Relaxed structures: In7P4As3

Biaxial strain was applied to In7P4As3 in the (001) plane. Positive strain is tensile. Indices refer to the conventional cell of the ordered crystal (Cm). On the cubic axes of the simpler crystal in which P and As aren't told apart, (001) is of the type {331}. The atoms and the rest of the lattice relaxed, so that the only stress is the imposed one.

In7P4As3 (Cm), -1.2% biaxial strain in the (001) plane, relaxed in PBEsol (GPAW):
{"group": "Cm", "cell": {"a": 18.124, "b": 4.165, "c": 10.363, "beta": 111.41}, "sites": [["As", "2a", 0.2142, 0.5, 0.3945], ["As", "2a", 0.2865, 0, 0.1058], ["As", "2a", 0.3588, 0.5, 0.818], ["In", "2a", 0.0021, 0, 0.0058], ["In", "2a", 0.0702, 0.5, 0.7173], ["In", "2a", 0.1399, 0, 0.4351], ["In", "2a", 0.2102, 0.5, 0.1399], ["In", "2a", 0.2821, 0, 0.8509], ["In", "2a", 0.3611, 0.5, 0.5674], ["In", "2a", 0.4316, 0, 0.2875], ["P", "2a", 0.0015, 0, 0.251], ["P", "2a", 0.0701, 0.5, 0.9633], ["P", "2a", 0.1402, 0, 0.6805], ["P", "2a", 0.4316, 0, 0.5329]]}

In7P4As3 (Cm), +1.2% biaxial strain in the (001) plane, relaxed in PBEsol (GPAW):
{"group": "Cm", "cell": {"a": 18.564, "b": 4.266, "c": 10.264, "beta": 112.41}, "sites": [["As", "2a", 0.2137, 0.5, 0.3963], ["As", "2a", 0.2856, 0, 0.1074], ["As", "2a", 0.3578, 0.5, 0.8194], ["In", "2a", 0.0029, 0, 0.0042], ["In", "2a", 0.0711, 0.5, 0.7159], ["In", "2a", 0.1406, 0, 0.4335], ["In", "2a", 0.2109, 0.5, 0.1389], ["In", "2a", 0.2827, 0, 0.85], ["In", "2a", 0.3618, 0.5, 0.5666], ["In", "2a", 0.4322, 0, 0.2862], ["P", "2a", 0.0006, 0, 0.2517], ["P", "2a", 0.0696, 0.5, 0.9643], ["P", "2a", 0.1397, 0, 0.6815], ["P", "2a", 0.4308, 0, 0.534]]}

In7P4As3 (Cm), +2.4% biaxial strain in the (001) plane, relaxed in PBEsol (GPAW):
{"group": "Cm", "cell": {"a": 18.785, "b": 4.317, "c": 10.222, "beta": 112.87}, "sites": [["As", "2a", 0.2134, 0.5, 0.3971], ["As", "2a", 0.2853, 0, 0.1082], ["As", "2a", 0.3575, 0.5, 0.82], ["In", "2a", 0.0032, 0, 0.0035], ["In", "2a", 0.0714, 0.5, 0.7152], ["In", "2a", 0.1409, 0, 0.4328], ["In", "2a", 0.2112, 0.5, 0.1384], ["In", "2a", 0.283, 0, 0.8495], ["In", "2a", 0.362, 0.5, 0.5661], ["In", "2a", 0.4325, 0, 0.2857], ["P", "2a", 0.0003, 0, 0.2521], ["P", "2a", 0.0695, 0.5, 0.9648], ["P", "2a", 0.1396, 0, 0.682], ["P", "2a", 0.4305, 0, 0.5346]]}

In7P4As3 (Cm), +2.4% biaxial strain in the (001) plane, other dimensions held, relaxed in PBEsol (GPAW):
{"group": "Cm", "cell": {"a": 18.785, "b": 4.317, "c": 10.347, "beta": 112.42}, "sites": [["As", "2a", 0.2136, 0.5, 0.3963], ["As", "2a", 0.2855, 0, 0.1076], ["As", "2a", 0.3577, 0.5, 0.8197], ["In", "2a", 0.0029, 0, 0.004], ["In", "2a", 0.0711, 0.5, 0.7156], ["In", "2a", 0.1406, 0, 0.4331], ["In", "2a", 0.211, 0.5, 0.1388], ["In", "2a", 0.2827, 0, 0.85], ["In", "2a", 0.3617, 0.5, 0.5667], ["In", "2a", 0.4322, 0, 0.2863], ["P", "2a", 0.0006, 0, 0.2518], ["P", "2a", 0.0698, 0.5, 0.9645], ["P", "2a", 0.1398, 0, 0.6814], ["P", "2a", 0.4308, 0, 0.5344]]}
